Relaxed structures: Pt2ZnGa2

In Pt2ZnGa2, every Ga atom was replaced by Ge or Pb. Each began in the structure of Pt2ZnGa2, and the atoms and the lattice relaxed within its symmetry.

Pt2ZnGa2 (P-3m1), relaxed in PBEsol (our DFT code):
{"group": "P-3m1", "cell": {"a": 4.217, "c": 5.192}, "sites": [["Ga", "2d", "1/3", "2/3", 0.6505], ["Pt", "2d", "1/3", "2/3", 0.1698], ["Zn", "1a", 0, 0, 0]]}

Pt2ZnGa2 (P-3m1), relaxed in rev-vdW-DF2 (VASP):
{"group": "P-3m1", "cell": {"a": 4.25, "c": 5.25}, "sites": [["Ga", "2d", "1/3", "2/3", 0.6518], ["Pt", "2d", "1/3", "2/3", 0.1737], ["Zn", "1a", 0, 0, 0]]}

Pt2ZnGa2 (P-3m1), relaxed in TM (VASP):
{"group": "P-3m1", "cell": {"a": 4.214, "c": 5.19}, "sites": [["Ga", "2d", "1/3", "2/3", 0.6484], ["Pt", "2d", "1/3", "2/3", 0.1667], ["Zn", "1a", 0, 0, 0]]}

Pt2ZnGa2 (P-3m1), relaxed in HSE06 (our DFT code):
{"group": "P-3m1", "cell": {"a": 4.273, "c": 5.153}, "sites": [["Ga", "2d", "1/3", "2/3", 0.6515], ["Pt", "2d", "1/3", "2/3", 0.1674], ["Zn", "1a", 0, 0, 0]]}

Pt2ZnGa2 (P-3m1), relaxed in HISS+SOC (our DFT code):
{"group": "P-3m1", "cell": {"a": 4.252, "c": 5.122}, "sites": [["Ga", "2d", "1/3", "2/3", 0.6497], ["Pt", "2d", "1/3", "2/3", 0.1648], ["Zn", "1a", 0, 0, 0]]}

Pt2ZnGa2 (P-3m1), relaxed in LDA (SIESTA):
{"group": "P-3m1", "cell": {"a": 4.191, "c": 5.15}, "sites": [["Ga", "2d", "1/3", "2/3", 0.6492], ["Pt", "2d", "1/3", "2/3", 0.1668], ["Zn", "1a", 0, 0, 0]]}

Pt2ZnGe2 (P-3m1), relaxed in HSE06 (our DFT code):
{"group": "P-3m1", "cell": {"a": 4.398, "c": 5.024}, "sites": [["Ge", "2d", "1/3", "2/3", 0.6658], ["Pt", "2d", "1/3", "2/3", 0.1732], ["Zn", "1a", 0, 0, 0]]}

Pt2ZnGe2 (P-3m1), relaxed in HISS+SOC (our DFT code):
{"group": "P-3m1", "cell": {"a": 4.407, "c": 4.93}, "sites": [["Ge", "2d", "1/3", "2/3", 0.6633], ["Pt", "2d", "1/3", "2/3", 0.1698], ["Zn", "1a", 0, 0, 0]]}

Pt2ZnPb2 (P-3m1), relaxed in rev-vdW-DF2 (VASP):
{"group": "P-3m1", "cell": {"a": 4.338, "c": 6.767}, "sites": [["Pb", "2d", "1/3", "2/3", 0.6752], ["Pt", "2d", "1/3", "2/3", 0.12], ["Zn", "1a", 0, 0, 0]]}

Pt2ZnPb2 (P-3m1), relaxed in r2SCAN (our DFT code):
{"group": "P-3m1", "cell": {"a": 4.315, "c": 6.862}, "sites": [["Pb", "2d", "1/3", "2/3", 0.6831], ["Pt", "2d", "1/3", "2/3", 0.1189], ["Zn", "1a", 0, 0, 0]]}

Pt2ZnPb2 (P-3m1), relaxed in TM (VASP):
{"group": "P-3m1", "cell": {"a": 4.309, "c": 6.629}, "sites": [["Pb", "2d", "1/3", "2/3", 0.6732], ["Pt", "2d", "1/3", "2/3", 0.1184], ["Zn", "1a", 0, 0, 0]]}

Pt2ZnPb2 (P-3m1), relaxed in HSE06 (our DFT code):
{"group": "P-3m1", "cell": {"a": 4.374, "c": 6.588}, "sites": [["Pb", "2d", "1/3", "2/3", 0.6796], ["Pt", "2d", "1/3", "2/3", 0.1227], ["Zn", "1a", 0, 0, 0]]}

Pt2ZnPb2 (P-3m1), relaxed in HISS+SOC (our DFT code):
{"group": "P-3m1", "cell": {"a": 4.343, "c": 6.582}, "sites": [["Pb", "2d", "1/3", "2/3", 0.6801], ["Pt", "2d", "1/3", "2/3", 0.1216], ["Zn", "1a", 0, 0, 0]]}

Pt2ZnPb2 (P-3m1), relaxed in LDA (SIESTA):
{"group": "P-3m1", "cell": {"a": 4.278, "c": 6.581}, "sites": [["Pb", "2d", "1/3", "2/3", 0.6696], ["Pt", "2d", "1/3", "2/3", 0.1179], ["Zn", "1a", 0, 0, 0]]}

Pt2ZnPb2 (P-3m1), held on the lattice of Pt2ZnGa2, relaxed in PBEsol (our DFT code):
{"group": "P-3m1", "cell": {"a": 4.217, "c": 5.192}, "sites": [["Pb", "2d", "1/3", "2/3", 0.6517], ["Pt", "2d", "1/3", "2/3", 0.1493], ["Zn", "1a", 0, 0, 0]]}

Pt2ZnPb2 (P-3m1), held on the lattice of Pt2ZnGa2, relaxed in r2SCAN (our DFT code):
{"group": "P-3m1", "cell": {"a": 4.229, "c": 5.215}, "sites": [["Pb", "2d", "1/3", "2/3", 0.6532], ["Pt", "2d", "1/3", "2/3", 0.151], ["Zn", "1a", 0, 0, 0]]}

Pt2ZnPb2 (P-3m1), held on the lattice of Pt2ZnGa2, relaxed in TM (VASP):
{"group": "P-3m1", "cell": {"a": 4.211, "c": 5.195}, "sites": [["Pb", "2d", "1/3", "2/3", 0.6502], ["Pt", "2d", "1/3", "2/3", 0.1479], ["Zn", "1a", 0, 0, 0]]}

Pt2ZnPb2 (P-3m1), held on the lattice of Pt2ZnGa2, relaxed in HSE06 (our DFT code):
{"group": "P-3m1", "cell": {"a": 4.273, "c": 5.152}, "sites": [["Pb", "2d", "1/3", "2/3", 0.6537], ["Pt", "2d", "1/3", "2/3", 0.1519], ["Zn", "1a", 0, 0, 0]]}

Pt2ZnPb2 (P-3m1), held on the lattice of Pt2ZnGa2, relaxed in HISS+SOC (our DFT code):
{"group": "P-3m1", "cell": {"a": 4.253, "c": 5.12}, "sites": [["Pb", "2d", "1/3", "2/3", 0.6529], ["Pt", "2d", "1/3", "2/3", 0.1518], ["Zn", "1a", 0, 0, 0]]}
